Relaxed structures: YIn2Cu3O6

In YIn2Cu3O6, every In atom was replaced by Al or La. Each began in the structure of YIn2Cu3O6, and the atoms and the lattice relaxed within its symmetry.

La2YCu3O6 (C2/m), held on the lattice of YIn2Cu3O6, relaxed in PBEsol (Quantum ESPRESSO):
{"group": "C2/m", "cell": {"a": 5.839, "b": 10.11, "c": 6.051, "beta": 108.82}, "sites": [["Cu", "2a", 0, 0, 0], ["Cu", "4g", 0, 0.3625, 0], ["La", "4h", 0, 0.1673, 0.5], ["O", "4i", 0.1203, 0, 0.3048], ["O", "8j", 0.0912, 0.3424, 0.3038], ["Y", "2d", 0, 0.5, 0.5]]}
